Relaxed structures: MgWRh2

In MgWRh2, a fraction x of the W atoms was replaced by Mo. Every composition used one cell of 12 atoms with 3 of these sites, and the atoms and the lattice relaxed.

MgWRh2 (Cmmm), relaxed in r2SCAN (our DFT code):
{"group": "Cmmm", "cell": {"a": 4.058, "b": 4.06, "c": 7.166}, "sites": [["Mg", "2a", 0, 0, 0], ["Rh", "4l", 0, 0.5, 0.2548], ["W", "2d", 0, 0, 0.5]]}

MgWRh2 (Cmmm), relaxed in PBEsol (our DFT code):
{"group": "Cmmm", "cell": {"a": 4.032, "b": 4.037, "c": 7.19}, "sites": [["Mg", "2a", 0, 0, 0], ["Rh", "4l", 0, 0.5, 0.2564], ["W", "2d", 0, 0, 0.5]]}

MgWRh2 (started in Cmmm), relaxed in SOGGA (VASP):
{"group": "P4/mmm", "cell": {"a": 2.847, "c": 7.181}, "sites": [["Mg", "1a", 0, 0, 0], ["Rh", "2h", 0.5, 0.5, 0.2565], ["W", "1b", 0, 0, 0.5]]}

MgWRh2 (Cmmm), relaxed in HSE06 (our DFT code):
{"group": "Cmmm", "cell": {"a": 4.037, "b": 4.041, "c": 7.151}, "sites": [["Mg", "2a", 0, 0, 0], ["Rh", "4l", 0, 0.5, 0.2542], ["W", "2d", 0, 0, 0.5]]}

Mg3MoW2Rh6 (Cmmm), relaxed in PBEsol (our DFT code):
{"group": "Cmmm", "cell": {"a": 4.031, "b": 12.092, "c": 7.193}, "sites": [["Mg", "2a", 0, 0, 0], ["Mg", "4i", 0, 0.3331, 0], ["Mo", "2d", 0, 0, 0.5], ["Rh", "4l", 0, 0.5, 0.2538], ["Rh", "8n", 0, 0.1675, 0.2581], ["W", "4j", 0, 0.3378, 0.5]]}

Mg3MoW2Rh6 (Cmmm), relaxed in SOGGA (VASP):
{"group": "Cmmm", "cell": {"a": 4.021, "b": 12.062, "c": 7.185}, "sites": [["Mg", "2a", 0, 0, 0], ["Mg", "4i", 0, 0.3332, 0], ["Mo", "2d", 0, 0, 0.5], ["Rh", "4l", 0, 0.5, 0.2541], ["Rh", "8n", 0, 0.1674, 0.2582], ["W", "4j", 0, 0.3376, 0.5]]}

Mg3MoW2Rh6 (Cmmm), relaxed in HSE06 (our DFT code):
{"group": "Cmmm", "cell": {"a": 4.04, "b": 12.123, "c": 7.139}, "sites": [["Mg", "2a", 0, 0, 0], ["Mg", "4i", 0, 0.3331, 0], ["Mo", "2d", 0, 0, 0.5], ["Rh", "4l", 0, 0.5, 0.2501], ["Rh", "8n", 0, 0.1678, 0.2574], ["W", "4j", 0, 0.3404, 0.5]]}

Mg3Mo2WRh6 (Cmmm), relaxed in PBEsol (our DFT code):
{"group": "Cmmm", "cell": {"a": 4.023, "b": 12.07, "c": 7.204}, "sites": [["Mg", "2b", 0, 0.5, 0], ["Mg", "4i", 0, 0.1665, 0], ["Mo", "4j", 0, 0.1715, 0.5], ["Rh", "4k", 0, 0, 0.2596], ["Rh", "8n", 0, 0.3341, 0.2554], ["W", "2c", 0, 0.5, 0.5]]}

Mg3Mo2WRh6 (Cmmm), relaxed in SOGGA (VASP):
{"group": "Cmmm", "cell": {"a": 4.013, "b": 12.037, "c": 7.198}, "sites": [["Mg", "2b", 0, 0.5, 0], ["Mg", "4i", 0, 0.1665, 0], ["Mo", "4j", 0, 0.1713, 0.5], ["Rh", "4k", 0, 0, 0.2597], ["Rh", "8n", 0, 0.334, 0.2558], ["W", "2c", 0, 0.5, 0.5]]}

MgMoRh2 (Cmmm), relaxed in r2SCAN (our DFT code):
{"group": "Cmmm", "cell": {"a": 4.036, "b": 4.044, "c": 7.198}, "sites": [["Mg", "2a", 0, 0, 0], ["Mo", "2d", 0, 0, 0.5], ["Rh", "4l", 0, 0.5, 0.2544]]}

MgMoRh2 (Cmmm), relaxed in PBEsol (our DFT code):
{"group": "Cmmm", "cell": {"a": 4.007, "b": 4.014, "c": 7.226}, "sites": [["Mg", "2a", 0, 0, 0], ["Mo", "2d", 0, 0, 0.5], ["Rh", "4l", 0, 0.5, 0.2565]]}

MgMoRh2 (Cmmm), relaxed in SOGGA (VASP):
{"group": "Cmmm", "cell": {"a": 3.996, "b": 4.003, "c": 7.221}, "sites": [["Mg", "2a", 0, 0, 0], ["Mo", "2d", 0, 0, 0.5], ["Rh", "4l", 0, 0.5, 0.2569]]}

MgMoRh2 (Cmmm), relaxed in HSE06 (our DFT code):
{"group": "Cmmm", "cell": {"a": 4.012, "b": 4.017, "c": 7.177}, "sites": [["Mg", "2a", 0, 0, 0], ["Mo", "2d", 0, 0, 0.5], ["Rh", "4l", 0, 0.5, 0.2539]]}
